Relaxed structures: La2Ni2O5

In La2Ni2O5, one O atom in 20 (4-fold site) was replaced by P, Cl or Se. All runs used one cell of 36 atoms, in which the atoms and the lattice relaxed.

La2Ni2O5 (C2/c), spin-polarized, relaxed in HISS:
{"group": "C2/c", "cell": {"a": 7.808, "b": 7.838, "c": 7.47, "beta": 95.17}, "sites": [["La", "8f", 0.2479, 0.2341, 0.749], ["Ni", "4a", 0, 0, 0], ["Ni", "4b", 0, 0.5, 0], ["O", "4e", 0, 0.4422, 0.25], ["O", "8f", 0.0334, 0.2307, 0.957], ["O", "8f", 0.2292, 0.0387, 0.4689]]}

P substituting for O (4-fold site) in La2Ni2O5 (C2/c), 1 in 20, spin-polarized, relaxed in r2SCAN:
{"group": "C2", "cell": {"a": 16.248, "b": 7.3, "c": 8.738, "beta": 115.67}, "sites": [["La", "4c", 0.0002, 0.8986, 0.714], ["La", "4c", 0.0053, 0.3831, 0.7644], ["La", "4c", 0.2478, 0.8711, 0.4987], ["La", "4c", 0.2488, 0.3711, 0.988], ["Ni", "4c", 0.1262, 0.1254, 0.6254], ["Ni", "4c", 0.1266, 0.1222, 0.1321], ["Ni", "4c", 0.1276, 0.6193, 0.6293], ["Ni", "4c", 0.1302, 0.6197, 0.1459], ["O", "2b", 0, 0.1804, 0.5], ["O", "4c", 0.1022, 0.3715, 0.0699], ["O", "4c", 0.1043, 0.8693, 0.5712], ["O", "4c", 0.1231, 0.093, 0.917], ["O", "4c", 0.1258, 0.5847, 0.4174], ["O", "4c", 0.1267, 0.157, 0.3439], ["O", "4c", 0.1295, 0.6585, 0.8386], ["O", "4c", 0.1433, 0.3733, 0.6911], ["O", "4c", 0.1605, 0.8757, 0.2], ["O", "4c", 0.2456, 0.0549, 0.753], ["P", "2a", 0, 0.7225, 0]]}

P substituting for O (4-fold site) in La2Ni2O5 (C2/c), 1 in 20, spin-polarized, relaxed in PBEsol:
{"group": "C2", "cell": {"a": 15.941, "b": 7.211, "c": 8.73, "beta": 115.03}, "sites": [["La", "4c", 0.0019, 0.8998, 0.2863], ["La", "4c", 0.0056, 0.3834, 0.7651], ["La", "4c", 0.2478, 0.873, 0.4995], ["La", "4c", 0.2498, 0.3676, 0.9876], ["Ni", "4c", 0.1255, 0.1252, 0.6263], ["Ni", "4c", 0.1259, 0.1216, 0.1317], ["Ni", "4c", 0.1272, 0.6201, 0.6292], ["Ni", "4c", 0.1306, 0.6171, 0.1485], ["O", "2b", 0, 0.1905, 0.5], ["O", "4c", 0.1033, 0.8716, 0.5694], ["O", "4c", 0.1034, 0.3708, 0.0668], ["O", "4c", 0.1225, 0.0903, 0.9173], ["O", "4c", 0.1249, 0.5882, 0.4158], ["O", "4c", 0.1268, 0.658, 0.8375], ["O", "4c", 0.1273, 0.159, 0.3439], ["O", "4c", 0.1446, 0.3727, 0.693], ["O", "4c", 0.1586, 0.8741, 0.2033], ["O", "4c", 0.2443, 0.0509, 0.7564], ["P", "2a", 0, 0.7227, 0]]}

Cl substituting for O (4-fold site) in La2Ni2O5 (C2/c), 1 in 20, spin-polarized, relaxed in r2SCAN:
{"group": "C2", "cell": {"a": 16.639, "b": 7.824, "c": 7.909, "beta": 113.19}, "sites": [["Cl", "2a", 0, 0.6833, 0], ["La", "4c", 0.0064, 0.366, 0.7591], ["La", "4c", 0.0158, 0.9047, 0.2902], ["La", "4c", 0.2382, 0.3704, 0.5009], ["La", "4c", 0.2428, 0.8974, 0.9903], ["Ni", "4c", 0.1251, 0.1257, 0.1267], ["Ni", "4c", 0.1252, 0.1258, 0.6309], ["Ni", "4c", 0.127, 0.6213, 0.6396], ["Ni", "4c", 0.1384, 0.6236, 0.1456], ["O", "2b", 0, 0.1669, 0.5], ["O", "4c", 0.1016, 0.8545, 0.5956], ["O", "4c", 0.1041, 0.3627, 0.0792], ["O", "4c", 0.11, 0.5879, 0.3916], ["O", "4c", 0.1108, 0.092, 0.8789], ["O", "4c", 0.1219, 0.1565, 0.3608], ["O", "4c", 0.1466, 0.3865, 0.6865], ["O", "4c", 0.1528, 0.6507, 0.8922], ["O", "4c", 0.1552, 0.8893, 0.1933], ["O", "4c", 0.2451, 0.0599, 0.7182]]}

Cl substituting for O (4-fold site) in La2Ni2O5 (C2/c), 1 in 20, spin-polarized, relaxed in PBEsol (doubtful):
{"group": "C2", "cell": {"a": 16.376, "b": 7.615, "c": 7.993, "beta": 114.56}, "sites": [["Cl", "2a", 0, 0.68, 0], ["La", "4c", 0.0075, 0.3747, 0.759], ["La", "4c", 0.0099, 0.8999, 0.2842], ["La", "4c", 0.2414, 0.3673, 0.5034], ["La", "4c", 0.246, 0.8878, 0.9945], ["Ni", "4c", 0.1241, 0.1248, 0.6256], ["Ni", "4c", 0.1263, 0.1246, 0.1274], ["Ni", "4c", 0.1277, 0.6228, 0.6347], ["Ni", "4c", 0.1384, 0.6234, 0.1451], ["O", "2b", 0, 0.1766, 0.5], ["O", "4c", 0.1008, 0.8624, 0.5919], ["O", "4c", 0.1057, 0.3642, 0.0825], ["O", "4c", 0.1158, 0.5952, 0.3909], ["O", "4c", 0.1172, 0.099, 0.8853], ["O", "4c", 0.1201, 0.1516, 0.3558], ["O", "4c", 0.1415, 0.6469, 0.8797], ["O", "4c", 0.1468, 0.3817, 0.6813], ["O", "4c", 0.155, 0.886, 0.1874], ["O", "4c", 0.2436, 0.0594, 0.7221]]}

Se substituting for O (4-fold site) in La2Ni2O5 (C2/c), 1 in 20, spin-polarized, relaxed in r2SCAN:
{"group": "C2", "cell": {"a": 16.814, "b": 7.839, "c": 7.889, "beta": 112.32}, "sites": [["La", "4c", 0.0065, 0.3706, 0.7615], ["La", "4c", 0.0205, 0.9064, 0.2975], ["La", "4c", 0.2348, 0.3706, 0.4996], ["La", "4c", 0.2412, 0.8989, 0.9869], ["Ni", "4c", 0.1243, 0.1249, 0.635], ["Ni", "4c", 0.1264, 0.1258, 0.128], ["Ni", "4c", 0.1295, 0.6193, 0.6475], ["Ni", "4c", 0.1408, 0.6255, 0.1481], ["O", "2b", 0, 0.1678, 0.5], ["O", "4c", 0.1027, 0.8528, 0.6045], ["O", "4c", 0.1057, 0.3564, 0.0807], ["O", "4c", 0.1078, 0.0879, 0.881], ["O", "4c", 0.1129, 0.5853, 0.4009], ["O", "4c", 0.1208, 0.1602, 0.3581], ["O", "4c", 0.146, 0.3833, 0.6914], ["O", "4c", 0.1605, 0.8957, 0.2], ["O", "4c", 0.1629, 0.6449, 0.9023], ["O", "4c", 0.2437, 0.0651, 0.7127], ["Se", "2a", 0, 0.6851, 0]]}

Se substituting for O (4-fold site) in La2Ni2O5 (C2/c), 1 in 20, spin-polarized, relaxed in PBEsol (doubtful):
{"group": "C2", "cell": {"a": 16.536, "b": 7.731, "c": 7.877, "beta": 113.18}, "sites": [["La", "4c", 0.0093, 0.3738, 0.7642], ["La", "4c", 0.0191, 0.9074, 0.2965], ["La", "4c", 0.2355, 0.3654, 0.5], ["La", "4c", 0.2401, 0.8978, 0.9838], ["Ni", "4c", 0.1234, 0.1248, 0.6304], ["Ni", "4c", 0.1271, 0.1249, 0.1288], ["Ni", "4c", 0.1299, 0.6194, 0.6459], ["Ni", "4c", 0.1408, 0.6237, 0.1492], ["O", "2b", 0, 0.1731, 0.5], ["O", "4c", 0.1037, 0.8564, 0.6068], ["O", "4c", 0.1085, 0.0933, 0.8799], ["O", "4c", 0.1094, 0.3615, 0.0863], ["O", "4c", 0.1158, 0.5877, 0.3988], ["O", "4c", 0.118, 0.158, 0.3562], ["O", "4c", 0.1464, 0.3804, 0.69], ["O", "4c", 0.1577, 0.8892, 0.1965], ["O", "4c", 0.1579, 0.6406, 0.9014], ["O", "4c", 0.2421, 0.0667, 0.7102], ["Se", "2a", 0, 0.6845, 0]]}

Se substituting for O (4-fold site) in La2Ni2O5 (C2/c), 1 in 20, spin-polarized, relaxed in HSE06:
{"group": "C2", "cell": {"a": 16.864, "b": 7.872, "c": 7.906, "beta": 112.41}, "sites": [["La", "4c", 0.0074, 0.1181, 0.2647], ["La", "4c", 0.023, 0.6567, 0.8017], ["La", "4c", 0.2305, 0.1232, 0.0002], ["La", "4c", 0.2379, 0.6539, 0.485], ["Ni", "4c", 0.124, 0.8745, 0.1368], ["Ni", "4c", 0.1253, 0.8765, 0.6285], ["Ni", "4c", 0.1293, 0.369, 0.1511], ["Ni", "4c", 0.1414, 0.374, 0.6487], ["O", "2a", 0, 0.919, 0], ["O", "4c", 0.0993, 0.601, 0.1074], ["O", "4c", 0.1031, 0.1054, 0.5805], ["O", "4c", 0.1053, 0.8369, 0.3813], ["O", "4c", 0.1109, 0.3324, 0.9037], ["O", "4c", 0.1199, 0.9117, 0.8577], ["O", "4c", 0.1471, 0.1336, 0.1965], ["O", "4c", 0.1623, 0.6488, 0.7032], ["O", "4c", 0.1667, 0.3954, 0.4062], ["O", "4c", 0.2434, 0.81, 0.2099], ["Se", "2b", 0, 0.4388, 0.5]]}

Se substituting for O (4-fold site) in La2Ni2O5 (C2/c), 1 in 20, spin-polarized, relaxed in HISS:
{"group": "C2", "cell": {"a": 16.786, "b": 7.875, "c": 7.902, "beta": 112.45}, "sites": [["La", "4c", 0.0073, 0.3677, 0.7642], ["La", "4c", 0.023, 0.9063, 0.3017], ["La", "4c", 0.2314, 0.3727, 0.5004], ["La", "4c", 0.2384, 0.9027, 0.9846], ["Ni", "4c", 0.124, 0.1251, 0.6368], ["Ni", "4c", 0.1255, 0.1263, 0.128], ["Ni", "4c", 0.1293, 0.6193, 0.6507], ["Ni", "4c", 0.1414, 0.6235, 0.1482], ["O", "2b", 0, 0.1677, 0.5], ["O", "4c", 0.1001, 0.8511, 0.608], ["O", "4c", 0.1042, 0.3554, 0.0811], ["O", "4c", 0.105, 0.0879, 0.881], ["O", "4c", 0.1117, 0.5841, 0.4038], ["O", "4c", 0.1205, 0.1606, 0.3575], ["O", "4c", 0.146, 0.3837, 0.6943], ["O", "4c", 0.1624, 0.8993, 0.2017], ["O", "4c", 0.1666, 0.6445, 0.9053], ["O", "4c", 0.2435, 0.0612, 0.7103], ["Se", "2a", 0, 0.6893, 0]]}
